Relaxed structures: Pt2GeSi

The outermost plane of Ge on both faces of a (100) film of Pt2GeSi was replaced by Ti, Sn or Pb. The film has 16 atoms in its cell. They relaxed, at the in-plane lattice that an earlier step gave it.

A (100) film of Pt2GeSi, about 10 Å thick ({110} on the underlying tetragonal axes), relaxed in PBEsol (VASP):
16
Lattice="4.905 0 0 0 5.0035 0 0 0 20.3559" pbc="T T F"
Ge 0 1.58 6.35
Pt 0 4.047 6.417
Pt 2.453 0.889 6.571
Si 2.453 3.378 6.628
Ge 0 3.35 8.834
Si 2.453 1.633 8.858
Pt 0 0.903 8.993
Pt 2.453 4.071 9.072
Pt 2.453 0.932 11.284
Pt 0 4.1 11.363
Ge 0 1.654 11.522
Si 2.453 3.371 11.498
Si 2.453 1.625 13.728
Pt 2.453 4.114 13.785
Pt 0 0.956 13.939
Ge 0 3.424 14.006

A (100) film of Pt2GeSi, about 10 Å thick ({110} on the underlying tetragonal axes), with Ti for the outermost Ge, relaxed in PBEsol (VASP):
16
Lattice="4.905 0 0 0 5.0035 0 0 0 20.6567" pbc="T T F"
Ti 0 1.756 6.532
Pt 0 4.189 6.638
Si 2.453 3.389 6.732
Pt 2.453 0.864 6.755
Pt 0 0.901 9.029
Ge 0 3.355 9.024
Si 2.453 1.657 9.061
Pt 2.453 4.09 9.214
Pt 2.453 0.913 11.443
Ge 0 1.649 11.633
Si 2.453 3.346 11.596
Pt 0 4.103 11.628
Si 2.453 1.615 13.924
Pt 2.453 4.139 13.902
Pt 0 0.815 14.019
Ti 0 3.248 14.125

A (100) film of Pt2GeSi, about 10 Å thick ({110} on the underlying tetragonal axes), with Sn for the outermost Ge, relaxed in PBEsol (VASP):
16
Lattice="4.905 0 0 0 5.0035 0 0 0 20.6567" pbc="T T F"
Sn 0 1.662 5.936
Pt 0 4.137 6.621
Pt 2.453 0.877 6.835
Si 2.453 3.385 6.849
Ge 0 3.323 9.004
Pt 0 0.875 9.091
Si 2.453 1.665 9.075
Pt 2.453 4.099 9.224
Pt 2.453 0.905 11.433
Si 2.453 3.339 11.581
Pt 0 4.128 11.566
Ge 0 1.681 11.652
Si 2.453 1.619 13.808
Pt 2.453 4.126 13.822
Pt 0 0.867 14.036
Sn 0 3.341 14.721

A (100) film of Pt2GeSi, about 10 Å thick ({110} on the underlying tetragonal axes), with Pb for the outermost Ge, relaxed in PBEsol (VASP):
16
Lattice="4.905 0 0 0 5.0035 0 0 0 20.6567" pbc="T T F"
Pb 0 1.682 5.523
Pt 0 4.157 6.644
Si 2.453 3.36 6.845
Pt 2.453 0.87 6.899
Ge 0 3.314 8.985
Pt 0 0.871 9.054
Si 2.453 1.67 9.111
Pt 2.453 4.101 9.223
Pt 2.453 0.902 11.433
Si 2.453 3.333 11.546
Pt 0 4.132 11.603
Ge 0 1.69 11.672
Si 2.453 1.644 13.812
Pt 2.453 4.133 13.758
Pt 0 0.847 14.013
Pb 0 3.322 15.134
